Relaxed structures: LaBiO2Te

In LaBiO2Te, every Te atom was replaced by S or Se. Each began in the structure of LaBiO2Te, and the atoms and the lattice relaxed within its symmetry.

LaBiO2Te (I4mm), relaxed in LDA (GPAW):
{"group": "I4mm", "cell": {"a": 4.002, "c": 12.509}, "sites": [["Bi", "2a", 0, 0, 0.69], ["La", "2a", 0, 0, 0.9982], ["O", "4b", 0, 0.5, 0.099], ["Te", "2a", 0, 0, 0.3467]]}

LaBiO2S (I4mm), relaxed in PBEsol (our DFT code):
{"group": "I4mm", "cell": {"a": 3.871, "c": 12.082}, "sites": [["Bi", "2a", 0, 0, 0.6933], ["La", "2a", 0, 0, 0.9812], ["O", "4b", 0, 0.5, 0.0993], ["S", "2a", 0, 0, 0.3598]]}

LaBiO2S (I4mm), relaxed in LDA (GPAW):
{"group": "I4mm", "cell": {"a": 3.837, "c": 11.947}, "sites": [["Bi", "2a", 0, 0, 0.6935], ["La", "2a", 0, 0, 0.9799], ["O", "4b", 0, 0.5, 0.0999], ["S", "2a", 0, 0, 0.3597]]}

LaBiO2S (I4mm), relaxed in SCAN+rVV10 (VASP):
{"group": "I4mm", "cell": {"a": 3.888, "c": 12.164}, "sites": [["Bi", "2a", 0, 0, 0.6926], ["La", "2a", 0, 0, 0.9819], ["O", "4b", 0, 0.5, 0.0994], ["S", "2a", 0, 0, 0.3595]]}

LaBiO2Se (I4mm), relaxed in PBEsol (our DFT code):
{"group": "I4mm", "cell": {"a": 3.932, "c": 12.246}, "sites": [["Bi", "2a", 0, 0, 0.6929], ["La", "2a", 0, 0, 0.9883], ["O", "4b", 0, 0.5, 0.0991], ["Se", "2a", 0, 0, 0.3533]]}

LaBiO2Se (I4mm), relaxed in LDA (GPAW):
{"group": "I4mm", "cell": {"a": 3.897, "c": 12.103}, "sites": [["Bi", "2a", 0, 0, 0.6929], ["La", "2a", 0, 0, 0.9867], ["O", "4b", 0, 0.5, 0.0998], ["Se", "2a", 0, 0, 0.3537]]}

LaBiO2Se (I4mm), relaxed in SCAN+rVV10 (VASP):
{"group": "I4mm", "cell": {"a": 3.951, "c": 12.333}, "sites": [["Bi", "2a", 0, 0, 0.6922], ["La", "2a", 0, 0, 0.9889], ["O", "4b", 0, 0.5, 0.0992], ["Se", "2a", 0, 0, 0.3532]]}

LaBiO2Se (I4mm), held on the lattice of LaBiO2Te, relaxed in r2SCAN (our DFT code):
{"group": "I4mm", "cell": {"a": 4.071, "c": 12.866}, "sites": [["Bi", "2a", 0, 0, 0.6813], ["La", "2a", 0, 0, 0.9899], ["O", "4b", 0, 0.5, 0.0986], ["Se", "2a", 0, 0, 0.3645]]}

LaBiO2Se (I4mm), held on the lattice of LaBiO2Te, relaxed in PBEsol (our DFT code):
{"group": "I4mm", "cell": {"a": 4.037, "c": 12.66}, "sites": [["Bi", "2a", 0, 0, 0.6863], ["La", "2a", 0, 0, 0.9918], ["O", "4b", 0, 0.5, 0.0981], ["Se", "2a", 0, 0, 0.3585]]}

LaBiO2Se (I4mm), held on the lattice of LaBiO2Te, relaxed in LDA (GPAW):
{"group": "I4mm", "cell": {"a": 4.001, "c": 12.522}, "sites": [["Bi", "2a", 0, 0, 0.6863], ["La", "2a", 0, 0, 0.9903], ["O", "4b", 0, 0.5, 0.0986], ["Se", "2a", 0, 0, 0.359]]}

LaBiO2Se (I4mm), held on the lattice of LaBiO2Te, relaxed in SCAN+rVV10 (VASP):
{"group": "I4mm", "cell": {"a": 4.058, "c": 12.768}, "sites": [["Bi", "2a", 0, 0, 0.6854], ["La", "2a", 0, 0, 0.9922], ["O", "4b", 0, 0.5, 0.0982], ["Se", "2a", 0, 0, 0.3587]]}
